Relaxed structures: WMoS4

Biaxial strain was applied to a sheet of WMoS4 in its plane. Positive strain is tensile. Only the atoms relaxed in the strained cells.

A sheet of WMoS4, +2.25% biaxial strain in its plane, relaxed in PBEsol (GPAW):
6
Lattice="5.5678 0 0 0 3.2143 0 0 0 16.1393" pbc="T T F"
S 1.858 0 6.53
S 4.638 1.607 6.531
W 3.706 0 8.07
Mo 0.933 1.607 8.07
S 1.858 0 9.609
S 4.638 1.607 9.609
